Relaxed structures: TaWTe4

In TaWTe4, one W atom in 4 was replaced by Cr or Sb. All runs used one cell of 24 atoms, in which the atoms and the lattice relaxed.

Cr substituting for W in TaWTe4 (P-6m2), 1 in 4, relaxed in rev-vdW-DF2 (VASP) (doubtful):
{"group": "P-6m2", "cell": {"a": 7.204, "c": 13.867}, "sites": [["Cr", "1c", "1/3", "2/3", 0], ["Ta", "1b", 0, 0, 0.5], ["Ta", "3k", 0.509, 0.0179, 0.5], ["Te", "2g", 0, 0, 0.1304], ["Te", "2h", "1/3", "2/3", 0.3731], ["Te", "6n", 0.0085, 0.5042, 0.126], ["Te", "6n", 0.3318, 0.1659, 0.3635], ["W", "3j", 0.3302, 0.1651, 0]]}
